Relaxed structures: NaLaTi2O6

Biaxial strain was applied to NaLaTi2O6 in the (100) plane. Positive strain is tensile. The atoms and the rest of the lattice relaxed, so that the only stress is the imposed one.

NaLaTi2O6 (I-42m), -2.4% biaxial strain in the (100) plane, relaxed in PBE (GPAW):
{"group": "I222", "cell": {"a": 5.34, "b": 5.572, "c": 7.686}, "sites": [["La", "2a", 0, 0, 0], ["Na", "2c", 0, 0, 0.5], ["O", "2b", 0, 0.5, 0.5], ["O", "2d", 0, 0.5, 0], ["O", "8k", 0.2017, 0.2033, 0.2485], ["Ti", "4j", 0, 0.5, 0.2485]]}

NaLaTi2O6 (I-42m), -1.2% biaxial strain in the (100) plane, relaxed in PBE (GPAW):
{"group": "I222", "cell": {"a": 5.405, "b": 5.521, "c": 7.781}, "sites": [["La", "2a", 0, 0, 0], ["Na", "2c", 0, 0, 0.5], ["O", "2b", 0, 0.5, 0.5], ["O", "2d", 0, 0.5, 0], ["O", "8k", 0.2019, 0.2027, 0.2473], ["Ti", "4j", 0, 0.5, 0.2492]]}

NaLaTi2O6 (I-42m), +1.2% biaxial strain in the (100) plane, relaxed in PBE (GPAW):
{"group": "I222", "cell": {"a": 5.422, "b": 5.537, "c": 7.97}, "sites": [["La", "2a", 0, 0, 0], ["Na", "2c", 0, 0, 0.5], ["O", "2b", 0, 0.5, 0.5], ["O", "2d", 0, 0.5, 0], ["O", "8k", 0.2018, 0.2024, 0.7553], ["Ti", "4j", 0, 0.5, 0.249]]}

NaLaTi2O6 (I-42m), +2.4% biaxial strain in the (100) plane, relaxed in PBE (GPAW):
{"group": "I222", "cell": {"a": 5.373, "b": 5.602, "c": 8.064}, "sites": [["La", "2a", 0, 0, 0], ["Na", "2c", 0, 0, 0.5], ["O", "2b", 0, 0.5, 0.5], ["O", "2d", 0, 0.5, 0], ["O", "8k", 0.2016, 0.2025, 0.7567], ["Ti", "4j", 0, 0.5, 0.2479]]}

NaLaTi2O6 (I-42m), +2.4% biaxial strain in the (100) plane, other dimensions held, relaxed in PBE (GPAW):
{"group": "I222", "cell": {"a": 5.471, "b": 5.602, "c": 8.064}, "sites": [["La", "2a", 0, 0, 0], ["Na", "2c", 0, 0, 0.5], ["O", "2b", 0, 0.5, 0.5], ["O", "2d", 0, 0.5, 0], ["O", "8k", 0.204, 0.2043, 0.7575], ["Ti", "4j", 0, 0.5, 0.2489]]}
